Computed properties of LaZrCo2SiGe (P2/c)

This crystal was modelled from LaZrNi2Ge2 (P-3m1) by replacing Ni by Co, then making a 2 + 2 superlattice of Ge and Si (11-20) planes (on the ordered crystal's own axes).

The geometry is from r2SCAN (VASP, 500 eV cutoff) under symmetry constraints. Values from PBEsol (VASP) and the machine-learned potential MACE-MPA-0 follow a separate relaxation.

Computing times, on virtual CPUs of a shared Intel Xeon server
Method | k-points | One run
r2SCAN (VASP) | 4×4×4 | 12 min on 16 CPUs
PBEsol (VASP) | 4×4×4 | 4.5 min on 16 CPUs
MACE-MPA-0 | n/a | under 1 s on 1 CPU
One run is the wall time to compute the 24-atom cell from scratch, at fixed geometry with those k-points, plus any analysis of its bands, orbitals and charges, which differs between methods.

The properties listed below are for a state with no moment on Co. The density of states is a broadened average over interpolated bands, and can be 20% or more from the value at the Fermi level itself.

{"space_group": "P2/c (No. 13)", "abc_angstrom": [7.193, 8.324, 7.183], "angles": [90, 90.39, 90], "sites": [["Co", "4g", 0.3759, 0.6187, 0.0923], ["Co", "4g", 0.3164, 0.1331, 0.0758], ["Si", "4g", 0.2939, 0.6222, 0.4129], ["Ge", "4g", 0.2819, 0.1273, 0.4215], ["Zr", "2f", 0.5, 0.3612, 0.25], ["Zr", "2f", 0.5, 0.1116, 0.75], ["La", "2e", 0, 0.3723, 0.25], ["La", "2e", 0, 0.1252, 0.75]]}

Formation energy (eV/atom): r2SCAN gives −0.651, PBEsol gives −0.729, MACE-MPA-0 gives −0.674
Volume per atom (Å³): r2SCAN gives 17.92, PBEsol gives 17.44, MACE-MPA-0 gives 18.28
Bulk modulus (GPa): MACE-MPA-0 gives 110
Density of states within 0.4 eV of E_F (states/eV per atom): r2SCAN gives 0.69, PBEsol gives 0.77

It has no band gap in r2SCAN, and the states at the Fermi level are mainly Co d.

At 0 K, MACE-MPA-0 finds no imaginary vibration at the zone centre.